Relaxed structures from a DFT study of interstitial Au in HfO2 (Pca21)

They can include metastable forms and reference structures, such as a clean host or a free molecule. Learned potentials proposed many of the starting structures, and made any amorphous part.

A periodic cell (AuHf32O64, charge +2, net moment 1 μB), relaxed in DD-RSH-CAM:
97
Lattice="10.4923 0 0 5.2462 -10.0601 0 5.2462 0 -10.1175" pbc="T T T"
Hf 10.574 -8.877 -10.088
Hf 16.267 -8.818 -10.062
Hf 18.578 -6.135 -10.115
Hf 13.327 -1.206 -10.101
Hf 8.023 -1.342 -10.032
Au 13.648 -8.681 -9.826
O 9.589 -0.024 -9.005
O 11.912 -5.167 -8.852
O 17.158 -5.212 -8.853
O 9.297 -4.834 -8.853
O 14.529 -4.841 -8.856
O 19.856 -9.898 -8.821
O 12.111 -0.088 -8.836
O 6.703 -0.241 -8.737
O 11.251 -2.812 -8.356
O 11.181 -7.873 -8.299
O 16.501 -7.859 -8.269
O 8.604 -7.2 -8.346
O 13.752 -7.202 -8.264
O 5.997 -2.857 -8.349
O 8.619 -2.238 -8.295
O 13.869 -2.195 -8.318
Hf 10.307 -6.186 -7.57
Hf 15.585 -6.188 -7.576
Hf 7.694 -3.883 -7.558
Hf 12.95 -3.83 -7.557
Hf 5.095 -1.209 -7.564
Hf 18.279 -8.85 -7.499
Hf 10.369 -1.228 -7.518
Hf 12.753 -8.845 -7.31
O 14.27 -9.905 -6.375
O 9.061 -9.912 -6.282
O 6.445 -5.222 -6.317
O 11.702 -5.212 -6.321
O 9.074 -4.858 -6.312
O 14.333 -4.846 -6.332
O 11.683 -0.165 -6.326
O 6.37 -0.147 -6.225
O 9.735 -7.235 -5.819
O 14.97 -7.231 -5.838
O 7.131 -2.845 -5.8
O 12.359 -2.845 -5.813
O 4.506 -2.208 -5.797
O 9.758 -2.184 -5.765
O 7.143 -7.888 -5.735
O 12.318 -7.852 -5.642
Hf 15.875 -8.88 -5.085
Hf 5.405 -3.852 -5.05
Hf 13.273 -1.213 -5.051
Hf 8.033 -6.204 -5.027
Hf 13.298 -6.16 -5.033
Hf 10.643 -3.866 -5.033
Hf 8.015 -1.195 -5.027
Hf 10.564 -8.871 -4.944
O 9.23 -9.899 -3.766
O 14.51 -9.87 -3.817
O 6.649 -5.207 -3.79
O 11.893 -5.213 -3.796
O 9.266 -4.855 -3.788
O 14.521 -4.852 -3.804
O 6.635 -0.188 -3.768
O 11.864 -0.215 -3.815
O 5.933 -7.878 -3.304
O 8.609 -7.239 -3.272
O 13.842 -7.198 -3.275
O 11.204 -2.853 -3.258
O 5.962 -2.839 -3.274
O 3.346 -2.204 -3.29
O 8.587 -2.154 -3.255
O 11.188 -7.907 -3.177
Hf 7.625 -8.914 -2.643
Hf 12.979 -8.898 -2.571
Hf 7.69 -3.819 -2.557
Hf 5.08 -6.202 -2.529
Hf 10.342 -6.203 -2.507
Hf 12.948 -3.865 -2.549
Hf 5.069 -1.194 -2.504
Hf 10.329 -1.165 -2.516
O 8.913 -9.98 -1.334
O 14.304 -9.871 -1.256
O 6.474 -5.155 -1.278
O 11.735 -5.204 -1.271
O 3.86 -4.828 -1.28
O 9.106 -4.769 -1.287
O 6.472 -0.187 -1.254
O 1.138 -0.074 -1.25
O 7.098 -7.67 -0.853
O 12.542 -7.842 -0.77
O 1.901 -2.876 -0.767
O 4.513 -2.208 -0.759
O 4.568 -7.178 -0.734
O 9.895 -7.104 -0.667
O 7.17 -2.845 -0.74
O 9.822 -2.158 -0.721
Hf 8.028 -5.959 -0.032
Hf 10.68 -3.855 -0.001
Hf 5.422 -3.828 -0.001

A periodic cell (AuHf32O64, charge +1), relaxed in DD-RSH-CAM:
97
Lattice="10.4923 0 0 5.2462 -10.0601 0 5.2462 0 -10.1175" pbc="T T T"
Hf 10.614 -8.886 -10.075
Hf 15.935 -3.854 -10.107
Hf 8.039 -1.185 -10.066
Au 13.652 -8.184 -9.411
O 9.472 -0.019 -8.95
O 11.886 -5.211 -8.922
O 17.146 -5.216 -8.868
O 14.485 -4.961 -8.914
O 9.266 -4.852 -8.877
O 11.997 -0.163 -8.864
O 19.794 -9.9 -8.841
O 6.651 -0.238 -8.744
O 11.149 -7.899 -8.255
O 16.415 -7.893 -8.334
O 8.557 -7.209 -8.329
O 5.925 -2.9 -8.294
O 11.197 -2.868 -8.343
O 8.572 -2.222 -8.313
O 13.829 -2.227 -8.334
Hf 18.195 -8.888 -7.566
O 13.778 -7.223 -7.555
Hf 10.282 -6.197 -7.598
Hf 7.686 -3.872 -7.588
Hf 12.929 -3.888 -7.599
Hf 5.037 -1.216 -7.569
Hf 15.59 -6.222 -7.528
Hf 10.334 -1.234 -7.547
Hf 12.692 -8.928 -7.199
O 11.707 -5.243 -6.361
O 9.074 -4.861 -6.351
O 9.006 -9.912 -6.307
O 14.252 -9.918 -6.309
O 6.46 -5.219 -6.338
O 14.35 -4.804 -6.348
O 11.655 -0.187 -6.322
O 6.299 -0.212 -6.181
O 7.144 -7.898 -5.792
O 9.755 -7.213 -5.806
O 7.134 -2.866 -5.778
O 12.356 -2.869 -5.837
O 4.482 -2.198 -5.782
O 9.742 -2.202 -5.763
O 12.311 -7.945 -5.483
O 15.139 -7.104 -5.544
Hf 8.016 -6.206 -5.073
Hf 13.311 -6.199 -5.083
Hf 5.381 -3.868 -5.076
Hf 10.649 -3.882 -5.067
Hf 13.238 -1.218 -5.061
Hf 15.9 -8.889 -5.028
Hf 8.009 -1.218 -4.998
Hf 10.517 -8.866 -4.917
O 9.204 -9.92 -3.768
O 14.514 -9.879 -3.785
O 6.626 -5.221 -3.828
O 11.885 -5.231 -3.824
O 9.24 -4.846 -3.841
O 14.486 -4.842 -3.813
O 6.621 -0.199 -3.754
O 11.878 -0.201 -3.78
O 8.594 -7.233 -3.318
O 11.189 -2.861 -3.272
O 5.944 -2.835 -3.298
O 3.316 -2.198 -3.27
O 5.948 -7.917 -3.242
O 13.783 -7.185 -3.217
O 8.589 -2.138 -3.227
O 11.135 -7.951 -3.123
Hf 7.684 -8.893 -2.556
Hf 12.961 -8.907 -2.552
Hf 5.034 -6.234 -2.57
Hf 10.33 -6.196 -2.552
Hf 7.655 -3.8 -2.627
Hf 12.931 -3.869 -2.537
Hf 5.045 -1.185 -2.526
Hf 10.35 -1.165 -2.499
O 6.407 -5.121 -1.365
O 9.111 -4.71 -1.376
O 9.093 -9.857 -1.279
O 14.345 -9.868 -1.257
O 11.705 -5.212 -1.282
O 3.822 -4.853 -1.283
O 6.507 -0.254 -1.272
O 1.23 -0.123 -1.212
O 7.092 -7.706 -0.881
O 9.801 -7.118 -0.766
O 4.508 -2.183 -0.767
O 12.464 -7.911 -0.732
O 4.549 -7.193 -0.714
O 1.908 -2.855 -0.725
O 7.174 -2.896 -0.727
O 9.825 -2.148 -0.702
Hf 7.947 -5.867 -0.228
Hf 10.83 -8.934 -0.05
Hf 13.284 -6.195 -0.009
Hf 5.358 -3.822 -0.018
Hf 8.065 -1.209 -0.003

A periodic cell (AuHf32O64, net moment 1 μB), relaxed in DD-RSH-CAM:
97
Lattice="10.4923 0 0 5.2462 -10.0601 0 5.2462 0 -10.1175" pbc="T T T"
Hf 10.645 -8.885 -10.08
Hf 8.039 -1.199 -10.059
Au 13.689 -8.276 -9.391
O 9.56 -0.138 -9.023
O 19.817 -9.897 -8.852
O 11.872 -5.219 -8.93
O 17.136 -5.217 -8.886
O 14.475 -4.966 -8.907
O 9.26 -4.845 -8.885
O 12.041 -0.136 -8.868
O 6.657 -0.245 -8.745
O 11.209 -2.868 -8.365
O 11.128 -7.894 -8.25
O 16.38 -7.896 -8.286
O 8.543 -7.19 -8.322
O 5.918 -2.899 -8.309
O 8.565 -2.239 -8.3
O 13.835 -2.224 -8.33
Hf 18.208 -8.876 -7.567
Hf 10.282 -6.174 -7.605
Hf 7.665 -3.884 -7.6
Hf 12.934 -3.902 -7.608
Hf 5.062 -1.199 -7.575
Hf 15.518 -6.232 -7.496
Hf 10.349 -1.252 -7.548
Hf 12.694 -8.804 -7.166
O 13.575 -6.927 -7.232
O 14.26 -9.877 -6.351
O 6.445 -5.225 -6.35
O 11.672 -5.194 -6.364
O 9.058 -4.855 -6.355
O 9.018 -9.9 -6.319
O 14.379 -4.707 -6.323
O 11.671 -0.191 -6.332
O 6.315 -0.17 -6.197
O 12.348 -2.848 -5.853
O 7.172 -7.918 -5.778
O 9.773 -7.204 -5.81
O 7.129 -2.854 -5.793
O 4.513 -2.156 -5.763
O 9.737 -2.187 -5.758
O 15.208 -7.089 -5.504
O 12.31 -7.972 -5.365
Hf 8.014 -6.207 -5.082
Hf 13.334 -6.212 -5.135
Hf 5.386 -3.856 -5.069
Hf 10.646 -3.874 -5.06
Hf 13.249 -1.219 -5.075
Hf 15.912 -8.901 -5.039
Hf 8.002 -1.193 -5.029
Hf 10.504 -8.869 -4.908
O 9.195 -9.932 -3.777
O 14.506 -9.884 -3.809
O 6.641 -5.224 -3.83
O 11.89 -5.238 -3.844
O 14.502 -4.861 -3.811
O 9.241 -4.849 -3.842
O 6.61 -0.219 -3.757
O 11.874 -0.216 -3.788
O 5.941 -7.943 -3.257
O 8.601 -7.246 -3.341
O 11.189 -2.87 -3.267
O 5.946 -2.85 -3.28
O 3.316 -2.217 -3.293
O 13.79 -7.193 -3.207
O 8.583 -2.142 -3.249
O 11.113 -7.979 -3.084
Hf 7.679 -8.898 -2.554
Hf 12.954 -8.906 -2.564
Hf 5.045 -6.257 -2.569
Hf 10.33 -6.203 -2.56
Hf 12.94 -3.888 -2.551
Hf 7.664 -3.806 -2.615
Hf 5.039 -1.191 -2.526
Hf 10.34 -1.17 -2.511
O 6.412 -5.127 -1.362
O 9.108 -4.741 -1.366
O 9.08 -9.887 -1.305
O 14.347 -9.871 -1.272
O 11.708 -5.222 -1.296
O 3.824 -4.868 -1.291
O 6.502 -0.261 -1.271
O 1.227 -0.136 -1.22
O 7.05 -7.684 -0.945
O 9.807 -7.13 -0.785
O 4.495 -2.219 -0.796
O 12.472 -7.916 -0.723
O 4.543 -7.198 -0.7
O 1.909 -2.873 -0.728
O 7.178 -2.888 -0.731
O 9.822 -2.161 -0.72
Hf 7.949 -5.934 -0.21
Hf 10.833 -8.93 -0.046
Hf 13.281 -6.194 -0.016
Hf 10.685 -3.87 0.001
Hf 5.368 -3.835 -0.035
Hf 8.073 -1.205 -0.004

A periodic cell (AuHf32O64, charge -1), relaxed in DD-RSH-CAM:
97
Lattice="10.4923 0 0 5.2462 -10.0601 0 5.2462 0 -10.1175" pbc="T T T"
Hf 15.921 -3.869 -10.113
Hf 8.037 -1.188 -10.056
Hf 10.677 -8.904 -10.015
Au 13.539 -8.324 -9.498
O 9.619 -0.233 -9.078
O 19.818 -9.895 -8.858
O 11.852 -5.245 -8.925
O 17.118 -5.226 -8.882
O 14.46 -4.971 -8.899
O 9.242 -4.833 -8.869
O 12.053 -0.122 -8.869
O 6.613 -0.323 -8.739
O 11.217 -2.883 -8.355
O 16.327 -7.907 -8.279
O 8.507 -7.166 -8.29
O 5.897 -2.927 -8.293
O 8.558 -2.256 -8.298
O 13.829 -2.227 -8.32
O 11.053 -7.933 -8.157
Hf 18.21 -8.876 -7.572
Hf 10.274 -6.156 -7.595
Hf 7.649 -3.891 -7.595
Hf 12.937 -3.927 -7.601
Hf 10.358 -1.266 -7.558
Hf 5.064 -1.207 -7.56
Hf 15.49 -6.235 -7.486
Hf 12.713 -8.742 -7.182
O 13.527 -6.845 -7.165
O 14.266 -9.878 -6.393
O 11.652 -5.171 -6.351
O 9.025 -9.902 -6.333
O 6.432 -5.233 -6.336
O 9.046 -4.852 -6.346
O 14.382 -4.686 -6.288
O 11.688 -0.211 -6.35
O 6.333 -0.141 -6.201
O 7.18 -7.926 -5.801
O 9.794 -7.189 -5.813
O 7.134 -2.853 -5.79
O 12.356 -2.848 -5.849
O 9.74 -2.183 -5.752
O 4.536 -2.159 -5.747
O 15.212 -7.118 -5.539
O 12.349 -7.978 -5.318
Hf 15.904 -8.93 -5.094
Hf 8.022 -6.215 -5.089
Hf 13.374 -6.214 -5.09
Hf 13.267 -1.226 -5.082
Hf 5.393 -3.871 -5.036
Hf 10.654 -3.859 -5.043
Hf 7.997 -1.178 -5.045
Hf 10.516 -8.847 -4.902
O 9.211 -9.946 -3.8
O 14.507 -9.892 -3.833
O 6.694 -5.239 -3.798
O 11.926 -5.231 -3.829
O 9.263 -4.853 -3.836
O 14.566 -4.897 -3.769
O 6.617 -0.22 -3.754
O 11.88 -0.243 -3.802
O 5.93 -7.986 -3.375
O 8.664 -7.296 -3.423
O 5.965 -2.837 -3.283
O 3.33 -2.237 -3.309
O 8.594 -2.135 -3.256
O 11.199 -2.874 -3.249
O 11.137 -7.969 -3.078
O 13.849 -7.208 -3.145
Hf 7.666 -8.882 -2.6
Hf 12.956 -8.904 -2.553
Hf 10.338 -6.199 -2.561
Hf 7.672 -3.787 -2.599
Hf 5.16 -6.354 -2.46
Hf 12.979 -3.903 -2.53
Hf 5.046 -1.181 -2.532
Hf 10.342 -1.165 -2.517
O 9.101 -4.737 -1.359
O 9.07 -9.883 -1.341
O 14.349 -9.873 -1.28
O 6.943 -7.439 -1.285
O 11.703 -5.215 -1.291
O 6.387 -5.022 -1.339
O 3.818 -4.897 -1.259
O 6.483 -0.241 -1.265
O 1.234 -0.088 -1.225
O 9.802 -7.121 -0.816
O 4.469 -2.237 -0.833
O 12.458 -7.917 -0.704
O 1.907 -2.869 -0.718
O 7.174 -2.843 -0.723
O 9.828 -2.153 -0.72
O 4.551 -7.214 -0.6
Hf 7.923 -5.949 -0.226
Hf 10.777 -8.911 -0.035
Hf 13.264 -6.201 -0.001
Hf 5.346 -3.816 -0.018
Hf 8.069 -1.184 -0.001

A periodic cell (AuHf32O64, charge -2, net moment 1 μB), relaxed in DD-RSH-CAM:
97
Lattice="10.4923 0 0 5.2462 -10.0601 0 5.2462 0 -10.1175" pbc="T T T"
Hf 18.492 -6.232 -10.089
Hf 10.626 -3.869 -10.103
O 11.857 -0.265 -9.061
O 19.838 -9.96 -8.98
O 14.536 -9.884 -8.901
O 11.913 -5.22 -8.924
O 17.144 -5.228 -8.87
O 14.543 -4.867 -8.87
O 6.682 -0.179 -8.881
O 9.27 -4.886 -8.844
O 16.492 -7.929 -8.444
O 13.829 -7.198 -8.38
O 5.955 -2.857 -8.422
O 8.588 -2.216 -8.36
O 13.844 -2.193 -8.363
O 11.176 -7.908 -8.33
O 8.559 -7.246 -8.336
O 11.183 -2.903 -8.295
Hf 18.228 -9.038 -7.921
Hf 12.968 -8.87 -7.624
Hf 10.275 -6.27 -7.577
Hf 15.592 -6.256 -7.62
Hf 7.682 -3.869 -7.591
Hf 12.948 -3.869 -7.631
Hf 5.145 -1.199 -7.605
Hf 10.323 -1.169 -7.58
O 11.959 -0.468 -6.601
O 9.179 -9.874 -6.454
O 14.288 -9.951 -6.402
O 11.702 -5.251 -6.381
O 6.425 -5.184 -6.371
O 14.331 -4.85 -6.359
O 6.473 -0.146 -6.383
O 9.067 -4.805 -6.308
O 14.859 -7.28 -6.004
O 7.058 -2.724 -5.983
O 12.365 -7.866 -5.824
O 12.449 -2.969 -5.756
O 4.53 -2.18 -5.802
O 9.791 -2.198 -5.8
O 9.77 -7.171 -5.744
Au 7.439 -8.413 -5.46
Hf 8.027 -1.173 -5.154
Hf 10.657 -8.895 -5.133
Hf 13.266 -6.152 -5.144
Hf 10.674 -3.882 -5.09
Hf 13.264 -1.2 -5.142
Hf 5.417 -3.866 -5.013
Hf 7.999 -6.021 -4.851
Hf 15.594 -8.421 -4.524
O 5.951 -6.491 -4.122
O 7.133 -4.459 -4.072
O 9.245 -9.891 -3.869
O 6.597 -0.217 -3.888
O 14.383 -9.899 -3.809
O 11.963 -5.267 -3.809
O 9.468 -4.919 -3.773
O 14.482 -4.811 -3.768
O 11.768 -0.3 -3.844
O 13.94 -7.359 -3.456
O 11.193 -7.931 -3.282
O 11.178 -2.918 -3.261
O 3.266 -2.154 -3.271
O 8.592 -2.139 -3.336
O 5.866 -2.821 -3.152
O 8.503 -7.087 -3.017
Hf 12.881 -8.986 -2.577
Hf 7.651 -8.92 -2.558
Hf 12.938 -3.853 -2.561
Hf 5.013 -1.168 -2.581
Hf 10.343 -1.169 -2.608
O 5.668 -8.285 -2.484
Hf 10.367 -6.253 -2.509
Hf 5.013 -6.226 -2.401
Hf 7.812 -3.703 -2.417
O 6.468 -5.203 -1.375
O 6.456 -0.211 -1.38
O 9.08 -9.879 -1.312
O 14.323 -9.929 -1.319
O 11.718 -5.242 -1.281
O 9.111 -4.856 -1.262
O 1.266 -0.33 -1.267
O 3.799 -4.866 -1.249
O 9.723 -2.283 -0.862
O 12.427 -7.918 -0.806
O 9.845 -7.188 -0.69
O 1.918 -2.905 -0.734
O 7.116 -2.869 -0.654
O 4.522 -2.185 -0.737
O 7.263 -7.966 -0.607
O 4.506 -7.156 -0.576
Hf 5.478 -8.89 -0.139
Hf 10.628 -8.932 -0.081
Hf 8.089 -1.225 -0.06
Hf 8.064 -6.222 -0.031
Hf 10.675 -3.889 -0.034
Hf 2.794 -1.21 -0.011

A periodic cell (AuHf32O64, charge -3), relaxed in DD-RSH-CAM:
97
Lattice="10.4923 0 0 5.2462 -10.0601 0 5.2462 0 -10.1175" pbc="T T T"
Hf 18.495 -6.229 -10.1
Hf 10.638 -3.868 -10.102
O 11.831 -0.285 -9.067
O 19.852 -9.976 -8.984
O 14.536 -9.879 -8.914
O 11.927 -5.218 -8.925
O 17.167 -5.222 -8.866
O 14.562 -4.875 -8.855
O 6.689 -0.175 -8.882
O 9.282 -4.882 -8.845
O 16.488 -7.921 -8.5
O 8.576 -7.247 -8.377
O 13.83 -7.2 -8.371
O 5.956 -2.846 -8.419
O 8.587 -2.216 -8.369
O 13.839 -2.204 -8.362
O 11.172 -7.904 -8.323
O 11.182 -2.916 -8.29
Hf 18.202 -9 -7.963
Hf 12.963 -8.868 -7.625
Hf 10.267 -6.264 -7.57
Hf 15.613 -6.283 -7.597
Hf 7.685 -3.864 -7.581
Hf 12.955 -3.874 -7.617
Hf 5.135 -1.195 -7.603
Hf 10.321 -1.177 -7.592
O 11.95 -0.496 -6.599
O 14.279 -9.97 -6.429
O 9.166 -9.865 -6.45
O 11.694 -5.254 -6.379
O 6.388 -5.131 -6.383
O 6.458 -0.14 -6.386
O 14.316 -4.858 -6.345
O 9.058 -4.818 -6.305
O 14.84 -7.281 -5.998
O 7.056 -2.704 -5.984
O 12.356 -7.875 -5.818
O 4.519 -2.183 -5.809
O 9.785 -2.208 -5.8
O 9.777 -7.168 -5.739
O 12.443 -2.976 -5.739
Au 7.416 -8.395 -5.516
Hf 8.028 -1.165 -5.157
Hf 10.635 -8.901 -5.13
Hf 13.26 -6.167 -5.139
Hf 10.665 -3.889 -5.084
Hf 13.252 -1.187 -5.136
Hf 5.412 -3.861 -5.012
Hf 7.987 -6.071 -4.813
Hf 15.649 -8.408 -4.514
O 5.937 -6.452 -4.128
O 7.145 -4.444 -4.094
O 9.271 -9.932 -3.859
O 6.604 -0.221 -3.893
O 14.397 -9.893 -3.826
O 11.958 -5.278 -3.801
O 9.469 -4.92 -3.76
O 14.474 -4.804 -3.763
O 11.753 -0.36 -3.833
O 13.932 -7.345 -3.442
O 11.178 -7.939 -3.278
O 3.273 -2.164 -3.257
O 8.584 -2.132 -3.329
O 11.166 -2.935 -3.246
O 5.872 -2.836 -3.145
O 8.501 -7.048 -2.95
Hf 12.894 -8.982 -2.596
Hf 7.652 -8.912 -2.601
Hf 12.93 -3.849 -2.562
Hf 5.023 -1.181 -2.572
Hf 10.338 -1.173 -2.603
O 5.682 -8.273 -2.482
Hf 10.373 -6.251 -2.495
Hf 4.998 -6.222 -2.399
Hf 7.817 -3.715 -2.425
O 6.469 -5.202 -1.382
O 6.474 -0.217 -1.391
O 9.092 -9.881 -1.323
O 14.326 -9.925 -1.326
O 11.72 -5.235 -1.271
O 1.267 -0.325 -1.268
O 3.799 -4.857 -1.247
O 9.12 -4.844 -1.245
O 12.432 -7.91 -0.836
O 9.731 -2.275 -0.844
O 9.856 -7.185 -0.68
O 1.92 -2.899 -0.731
O 7.123 -2.868 -0.657
O 4.53 -2.183 -0.725
O 7.264 -7.964 -0.592
O 4.513 -7.149 -0.581
Hf 5.485 -8.886 -0.145
Hf 10.629 -8.947 -0.11
Hf 8.091 -1.22 -0.057
Hf 8.079 -6.23 -0.029
Hf 10.677 -3.885 -0.018
Hf 2.795 -1.2 -0.018

A periodic cell (AuHf32O64, charge -2, atomic moments summing to 0.8 μB), relaxed in r2SCAN:
97
Lattice="10.4923 0 0 5.2462 -10.0601 0 5.2462 0 -10.1175" pbc="T T T"
Hf 10.666 -3.868 -10.075
Hf 13.25 -6.021 -9.914
Hf 10.343 -8.417 -9.583
O 11.203 -6.487 -9.171
O 12.381 -4.455 -9.133
O 11.841 -0.229 -8.952
O 14.491 -9.882 -8.932
O 19.626 -9.899 -8.871
O 17.211 -5.279 -8.869
O 6.522 -0.306 -8.911
O 14.719 -4.916 -8.832
O 9.238 -4.803 -8.83
O 8.68 -7.352 -8.506
O 13.829 -2.138 -8.391
O 16.432 -7.938 -8.334
O 5.928 -2.92 -8.311
O 8.507 -2.149 -8.32
O 11.107 -2.825 -8.199
O 13.745 -7.093 -8.07
Hf 5.092 -1.169 -7.674
Hf 18.123 -8.99 -7.643
Hf 12.897 -8.925 -7.62
Hf 15.613 -6.256 -7.57
Hf 7.689 -3.855 -7.625
Hf 10.258 -1.165 -7.645
O 10.918 -8.287 -7.536
Hf 10.248 -6.227 -7.459
Hf 13.057 -3.704 -7.475
O 9.077 -9.921 -6.382
O 14.328 -9.871 -6.375
O 11.714 -5.215 -6.44
O 11.705 -0.222 -6.441
O 6.473 -5.252 -6.343
O 9.044 -4.859 -6.309
O 14.361 -4.852 -6.323
O 6.516 -0.345 -6.333
O 7.189 -7.924 -5.856
O 4.49 -2.274 -5.909
O 7.174 -2.911 -5.783
O 9.778 -2.181 -5.785
O 12.514 -7.972 -5.657
O 15.096 -7.188 -5.74
O 12.37 -2.874 -5.7
O 9.759 -7.155 -5.619
Hf 10.727 -8.896 -5.206
Hf 15.88 -8.935 -5.144
Hf 13.311 -6.223 -5.098
Hf 5.433 -3.89 -5.099
Hf 10.63 -3.872 -5.051
Hf 8.045 -1.21 -5.075
Hf 13.338 -1.221 -5.12
Hf 8.003 -6.234 -5.032
O 11.851 -0.277 -4.002
O 9.348 -9.952 -3.925
O 11.91 -5.23 -3.869
O 14.534 -9.874 -3.846
O 6.651 -5.237 -3.814
O 9.269 -4.876 -3.788
O 14.539 -4.856 -3.818
O 6.682 -0.187 -3.827
O 5.988 -7.934 -3.371
O 5.944 -2.863 -3.355
O 11.169 -7.911 -3.263
O 8.549 -7.24 -3.262
O 13.817 -7.19 -3.315
O 3.343 -2.187 -3.293
O 8.579 -2.21 -3.292
O 11.174 -2.907 -3.229
Hf 7.73 -9.04 -2.863
Hf 12.966 -8.871 -2.574
Hf 5.092 -6.25 -2.574
Hf 12.943 -3.868 -2.578
Hf 5.144 -1.197 -2.555
Hf 10.272 -6.268 -2.525
Hf 7.678 -3.871 -2.538
Hf 10.318 -1.167 -2.527
O 1.463 -0.481 -1.54
O 9.185 -9.87 -1.401
O 14.297 -9.935 -1.345
O 11.7 -5.258 -1.325
O 6.425 -5.197 -1.314
O 3.839 -4.835 -1.304
O 9.066 -4.795 -1.251
O 6.477 -0.153 -1.331
O 4.379 -7.266 -0.945
O 7.071 -2.73 -0.917
O 12.373 -7.87 -0.758
O 9.772 -7.171 -0.682
O 1.963 -2.969 -0.688
O 4.542 -2.175 -0.736
O 9.8 -2.191 -0.731
Au 7.414 -8.401 -0.41
Hf 10.662 -8.897 -0.082
Hf 13.268 -6.149 -0.093
Hf 2.78 -1.198 -0.088
Hf 8.032 -1.17 -0.103
Hf 10.676 -3.882 -0.035
